Relaxed structures: CdHfAs2O8

Biaxial strain was applied to CdHfAs2O8 in the (001) plane. Positive strain is tensile. The atoms and the rest of the lattice relaxed, so that the only stress is the imposed one.

CdHfAs2O8 (I-4m2), -0.8% biaxial strain in the (001) plane, relaxed in PBEsol (VASP):
{"group": "I-4m2", "cell": {"a": 6.826, "c": 6.198}, "sites": [["As", "2b", 0, 0, 0.5], ["As", "2c", 0, 0.5, 0.25], ["Cd", "2d", 0, 0.5, 0.75], ["Hf", "2a", 0, 0, 0], ["O", "8i", 0, 0.1785, 0.694], ["O", "8i", 0, 0.3044, 0.0784]]}

CdHfAs2O8 (I-4m2), -1.6% biaxial strain in the (001) plane, relaxed in PBEsol (VASP):
{"group": "I-4m2", "cell": {"a": 6.771, "c": 6.233}, "sites": [["As", "2b", 0, 0, 0.5], ["As", "2c", 0, 0.5, 0.25], ["Cd", "2d", 0, 0.5, 0.75], ["Hf", "2a", 0, 0, 0], ["O", "8i", 0, 0.1791, 0.6934], ["O", "8i", 0, 0.304, 0.0785]]}

CdHfAs2O8 (I-4m2), -2.4% biaxial strain in the (001) plane, relaxed in PBEsol (VASP):
{"group": "I-4m2", "cell": {"a": 6.716, "c": 6.27}, "sites": [["As", "2b", 0, 0, 0.5], ["As", "2c", 0, 0.5, 0.25], ["Cd", "2d", 0, 0.5, 0.75], ["Hf", "2a", 0, 0, 0], ["O", "8i", 0, 0.1797, 0.6928], ["O", "8i", 0, 0.3037, 0.0787]]}

CdHfAs2O8 (I-4m2), -2.4% biaxial strain in the (001) plane, other dimensions held, relaxed in PBEsol (VASP):
{"group": "I-4m2", "cell": {"a": 6.716, "c": 6.162}, "sites": [["As", "2b", 0, 0, 0.5], ["As", "2c", 0, 0.5, 0.25], ["Cd", "2d", 0, 0.5, 0.75], ["Hf", "2a", 0, 0, 0], ["O", "8i", 0, 0.1804, 0.6936], ["O", "8i", 0, 0.3033, 0.0781]]}
